Relaxed structures: Ba2CdTeO6

Films of Ba2CdTeO6 with (110) faces were cut to different thicknesses. Each has the bulk's composition, and bare surfaces. Indices refer to the conventional cell of the ordered crystal (Fm-3m). The in-plane lattice was held at the bulk's, and all atoms relaxed.

Ba2CdTeO6 (Fm-3m), relaxed in r2SCAN+D3(BJ)-ATM:
{"group": "Fm-3m", "cell": {"a": 8.349}, "sites": [["Ba", "8c", 0.25, 0.25, 0.25], ["Cd", "4a", 0, 0, 0], ["O", "24e", 0, 0, 0.2692], ["Te", "4b", 0, 0, 0.5]]}

The (110) surface of Ba2CdTeO6 (Fm-3m), 5.9 Å film, relaxed in HSE06:
20
Lattice="5.9127 0 0 0 8.3618 0 0 0 18.6861" pbc="T T F"
O 1.495 0 6.776
O 4.418 0 6.776
Te 2.956 0 7.91
Ba 0 1.882 7.91
Cd 2.956 4.181 7.905
Ba 0 6.48 7.91
O 2.956 2.009 8.016
O 2.956 6.353 8.016
O 1.287 4.181 9.284
O 4.626 4.181 9.284
O 1.67 0 9.402
O 4.243 0 9.402
O 0 2.172 10.67
O 0 6.19 10.67
Cd 0 0 10.781
Ba 2.956 2.299 10.776
Te 0 4.181 10.776
Ba 2.956 6.063 10.776
O 1.462 4.181 11.91
O 4.451 4.181 11.91

The (110) surface of Ba2CdTeO6 (Fm-3m), 5.9 Å film, relaxed in PBEsol:
20
Lattice="5.8943 0 0 0 8.3358 0 0 0 18.6861" pbc="T T F"
O 1.465 0 6.747
O 4.429 0 6.747
Te 2.947 0 7.878
Ba 0 1.877 7.946
Cd 2.947 4.168 7.865
Ba 0 6.458 7.946
O 2.947 2.034 8.017
O 2.947 6.301 8.017
O 1.301 4.168 9.297
O 4.593 4.168 9.297
O 1.646 0 9.39
O 4.248 0 9.39
O 0 2.134 10.669
Ba 2.947 2.291 10.74
Ba 2.947 6.045 10.74
O 0 6.202 10.669
Cd 0 0 10.821
Te 0 4.168 10.808
O 1.482 4.168 11.939
O 4.412 4.168 11.939

The (110) surface of Ba2CdTeO6 (Fm-3m), 5.9 Å film, relaxed in r2SCAN:
20
Lattice="5.9195 0 0 0 8.3715 0 0 0 18.6861" pbc="T T F"
O 1.493 0 6.751
O 4.427 0 6.751
Te 2.96 0 7.889
Ba 0 1.895 7.906
Cd 2.96 4.186 7.892
Ba 0 6.476 7.906
O 2.96 2.023 8.012
O 2.96 6.349 8.012
O 1.297 4.186 9.298
O 4.622 4.186 9.298
O 1.663 0 9.388
O 4.257 0 9.388
O 0 2.163 10.674
O 0 6.208 10.674
Cd 0 0 10.794
Ba 2.96 2.29 10.78
Te 0 4.186 10.797
Ba 2.96 6.081 10.78
O 1.467 4.186 11.935
O 4.452 4.186 11.935

The (110) surface of Ba2CdTeO6 (Fm-3m), 5.9 Å film, relaxed in r2SCAN+D3(BJ)-ATM:
20
Lattice="5.9038 0 0 0 8.3492 0 0 0 18.6861" pbc="T T F"
O 1.486 0 6.747
O 4.418 0 6.747
Te 2.952 0 7.886
Ba 0 1.894 7.907
Cd 2.952 4.175 7.89
Ba 0 6.456 7.907
O 2.952 2.019 8.01
O 2.952 6.33 8.01
O 1.296 4.175 9.302
O 4.608 4.175 9.302
O 1.656 0 9.384
O 4.248 0 9.384
O 0 2.155 10.676
O 0 6.194 10.676
Cd 0 0 10.796
Ba 2.952 2.281 10.779
Te 0 4.175 10.8
Ba 2.952 6.068 10.779
O 1.466 4.175 11.939
O 4.438 4.175 11.939

The (110) surface of Ba2CdTeO6 (Fm-3m), 8.8 Å film, relaxed in HSE06:
30
Lattice="5.9127 0 0 0 8.3618 0 0 0 21.6332" pbc="T T F"
O 1.493 0 6.652
O 4.419 0 6.652
Te 2.956 0 7.788
Ba 0 1.841 7.857
O 2.956 2.013 7.928
O 2.956 6.349 7.928
Ba 0 6.521 7.857
Cd 2.956 4.181 8.013
O 1.629 0 9.255
O 4.283 0 9.255
O 1.331 4.181 9.443
O 4.582 4.181 9.443
Cd 0 0 10.817
Ba 2.956 2.015 10.817
O 0 2.258 10.817
Te 0 4.181 10.817
O 0 6.104 10.817
Ba 2.956 6.346 10.817
O 1.331 4.181 12.19
O 4.582 4.181 12.19
O 1.629 0 12.378
O 4.283 0 12.378
Cd 2.956 4.181 13.62
O 2.956 2.013 13.706
O 2.956 6.349 13.706
Te 2.956 0 13.845
Ba 0 1.841 13.776
Ba 0 6.521 13.776
O 1.493 0 14.982
O 4.419 0 14.982

The (110) surface of Ba2CdTeO6 (Fm-3m), 8.8 Å film, relaxed in PBEsol:
30
Lattice="5.8943 0 0 0 8.3358 0 0 0 21.6332" pbc="T T F"
O 1.461 0 6.648
O 4.434 0 6.648
Te 2.947 0 7.777
Ba 0 1.846 7.909
Ba 0 6.489 7.909
O 2.947 2.032 7.953
Cd 2.947 4.168 7.969
O 2.947 6.303 7.953
O 1.615 0 9.272
O 4.28 0 9.272
O 1.344 4.168 9.433
O 4.55 4.168 9.433
Cd 0 0 10.817
Ba 2.947 2.021 10.817
O 0 2.223 10.817
Te 0 4.168 10.817
O 0 6.113 10.817
Ba 2.947 6.314 10.817
O 1.344 4.168 12.2
O 4.55 4.168 12.2
O 1.615 0 12.361
O 4.28 0 12.361
Ba 0 1.846 13.724
O 2.947 2.032 13.68
Cd 2.947 4.168 13.665
O 2.947 6.303 13.68
Ba 0 6.489 13.724
Te 2.947 0 13.856
O 1.461 0 14.986
O 4.434 0 14.986

The (110) surface of Ba2CdTeO6 (Fm-3m), 8.8 Å film, relaxed in r2SCAN:
30
Lattice="5.9195 0 0 0 8.3715 0 0 0 21.6332" pbc="T T F"
O 1.49 0 6.638
O 4.429 0 6.638
Te 2.96 0 7.777
Ba 0 1.861 7.864
O 2.96 2.026 7.93
O 2.96 6.345 7.93
Ba 0 6.511 7.864
Cd 2.96 4.186 7.986
O 1.627 0 9.257
O 4.292 0 9.257
O 1.339 4.186 9.438
O 4.58 4.186 9.438
Cd 0 0 10.817
Ba 2.96 2.027 10.817
O 0 2.252 10.817
Te 0 4.186 10.817
O 0 6.12 10.817
Ba 2.96 6.344 10.817
O 1.339 4.186 12.196
O 4.58 4.186 12.196
O 1.627 0 12.376
O 4.292 0 12.376
Cd 2.96 4.186 13.647
O 2.96 2.026 13.704
O 2.96 6.345 13.704
Ba 0 1.861 13.769
Ba 0 6.511 13.769
Te 2.96 0 13.856
O 1.49 0 14.995
O 4.429 0 14.995

The (110) surface of Ba2CdTeO6 (Fm-3m), 8.8 Å film, relaxed in r2SCAN+D3(BJ)-ATM:
30
Lattice="5.9038 0 0 0 8.3492 0 0 0 21.6332" pbc="T T F"
O 1.483 0 6.642
O 4.421 0 6.642
Te 2.952 0 7.78
Ba 0 1.86 7.87
O 2.952 2.023 7.934
O 2.952 6.326 7.934
Ba 0 6.489 7.87
Cd 2.952 4.175 7.983
O 1.622 0 9.259
O 4.282 0 9.259
O 1.338 4.175 9.439
O 4.566 4.175 9.439
Cd 0 0 10.817
Ba 2.952 2.024 10.817
O 0 2.243 10.817
Te 0 4.175 10.817
O 0 6.106 10.817
Ba 2.952 6.325 10.817
O 1.338 4.175 12.194
O 4.566 4.175 12.194
O 1.622 0 12.374
O 4.282 0 12.374
Cd 2.952 4.175 13.65
O 2.952 2.023 13.699
O 2.952 6.326 13.699
Ba 0 1.86 13.764
Ba 0 6.489 13.764
Te 2.952 0 13.853
O 1.483 0 14.991
O 4.421 0 14.991

The (110) surface of Ba2CdTeO6 (Fm-3m), 11.8 Å film, relaxed in HSE06:
40
Lattice="5.9127 0 0 0 8.3618 0 0 0 24.5803" pbc="T T F"
O 1.496 0 6.689
O 4.417 0 6.689
Te 2.956 0 7.827
Ba 0 1.84 7.884
Ba 0 6.522 7.884
O 2.956 2.008 7.963
Cd 2.956 4.181 7.961
O 2.956 6.353 7.963
O 1.634 0 9.304
O 4.279 0 9.304
O 1.321 4.181 9.366
O 4.592 4.181 9.366
Te 0 4.181 10.748
Ba 2.956 2.046 10.796
O 0 2.259 10.756
O 0 6.103 10.756
Ba 2.956 6.316 10.796
Cd 0 0 10.89
O 1.366 4.181 12.094
O 4.546 4.181 12.094
O 1.59 0 12.486
O 4.323 0 12.486
Cd 2.956 4.181 13.69
Te 2.956 0 13.832
O 2.956 1.922 13.824
Ba 0 2.135 13.784
Ba 0 6.227 13.784
O 2.956 6.44 13.824
O 1.635 0 15.214
O 4.277 0 15.214
O 1.322 4.181 15.276
O 4.591 4.181 15.276
Cd 0 0 16.619
O 0 2.172 16.617
O 0 6.189 16.617
Ba 2.956 2.341 16.697
Ba 2.956 6.021 16.697
Te 0 4.181 16.754
O 1.46 4.181 17.892
O 4.452 4.181 17.892

The (110) surface of Ba2CdTeO6 (Fm-3m), 11.8 Å film, relaxed in PBEsol:
40
Lattice="5.8943 0 0 0 8.3358 0 0 0 24.5803" pbc="T T F"
O 1.465 0 6.684
O 4.43 0 6.684
Te 2.947 0 7.816
Ba 0 1.844 7.931
Cd 2.947 4.168 7.923
Ba 0 6.492 7.931
O 2.947 2.028 7.989
O 2.947 6.308 7.989
O 1.619 0 9.321
O 4.276 0 9.321
O 1.337 4.168 9.364
O 4.558 4.168 9.364
Ba 2.947 2.047 10.795
O 0 2.226 10.756
Te 0 4.168 10.754
O 0 6.11 10.756
Ba 2.947 6.288 10.795
Cd 0 0 10.894
O 1.377 4.168 12.111
O 4.518 4.168 12.111
O 1.57 0 12.469
O 4.324 0 12.469
Cd 2.947 4.168 13.686
Te 2.947 0 13.826
O 2.947 1.942 13.824
Ba 0 2.12 13.785
Ba 0 6.215 13.785
O 2.947 6.394 13.824
O 1.611 0 15.216
O 4.284 0 15.216
O 1.329 4.168 15.259
O 4.566 4.168 15.259
O 0 2.14 16.592
Ba 2.947 2.324 16.649
Ba 2.947 6.012 16.649
O 0 6.196 16.592
Cd 0 0 16.657
Te 0 4.168 16.764
O 1.483 4.168 17.897
O 4.412 4.168 17.897

The (110) surface of Ba2CdTeO6 (Fm-3m), 11.8 Å film, relaxed in r2SCAN:
40
Lattice="5.9195 0 0 0 8.3715 0 0 0 24.5803" pbc="T T F"
O 1.493 0 6.669
O 4.427 0 6.669
Te 2.96 0 7.81
Ba 0 1.858 7.88
Cd 2.96 4.186 7.937
Ba 0 6.513 7.88
O 2.96 2.022 7.96
O 2.96 6.35 7.96
O 1.631 0 9.299
O 4.289 0 9.299
O 1.331 4.186 9.366
O 4.588 4.186 9.366
Ba 2.96 2.054 10.798
O 0 2.253 10.757
Te 0 4.186 10.752
O 0 6.119 10.757
Ba 2.96 6.317 10.798
Cd 0 0 10.88
O 1.373 4.186 12.105
O 4.547 4.186 12.105
O 1.587 0 12.475
O 4.332 0 12.475
Cd 2.96 4.186 13.7
Te 2.96 0 13.829
O 2.96 1.933 13.823
Ba 0 2.132 13.782
Ba 0 6.24 13.782
O 2.96 6.438 13.823
O 1.629 0 15.214
O 4.291 0 15.214
O 1.329 4.186 15.281
O 4.591 4.186 15.281
Cd 0 0 16.643
O 0 2.164 16.62
O 0 6.208 16.62
Ba 2.96 2.327 16.7
Ba 2.96 6.044 16.7
Te 0 4.186 16.77
O 1.467 4.186 17.911
O 4.453 4.186 17.911

The (110) surface of Ba2CdTeO6 (Fm-3m), 11.8 Å film, relaxed in r2SCAN+D3(BJ)-ATM:
40
Lattice="5.9038 0 0 0 8.3492 0 0 0 24.5803" pbc="T T F"
O 1.486 0 6.675
O 4.418 0 6.675
Te 2.952 0 7.816
Ba 0 1.858 7.889
Cd 2.952 4.175 7.938
Ba 0 6.491 7.889
O 2.952 2.019 7.966
O 2.952 6.331 7.966
O 1.626 0 9.303
O 4.278 0 9.303
O 1.33 4.175 9.373
O 4.573 4.175 9.373
Ba 2.952 2.05 10.803
O 0 2.244 10.762
Te 0 4.175 10.756
O 0 6.105 10.762
Ba 2.952 6.299 10.803
Cd 0 0 10.881
O 1.37 4.175 12.108
O 4.533 4.175 12.108
O 1.581 0 12.472
O 4.322 0 12.472
Cd 2.952 4.175 13.699
Te 2.952 0 13.824
O 2.952 1.93 13.818
Ba 0 2.125 13.777
Ba 0 6.225 13.777
O 2.952 6.419 13.818
O 1.622 0 15.208
O 4.282 0 15.208
O 1.326 4.175 15.277
O 4.578 4.175 15.277
Cd 0 0 16.642
O 0 2.156 16.614
O 0 6.193 16.614
Ba 2.952 2.317 16.691
Ba 2.952 6.033 16.691
Te 0 4.175 16.764
O 1.466 4.175 17.906
O 4.438 4.175 17.906
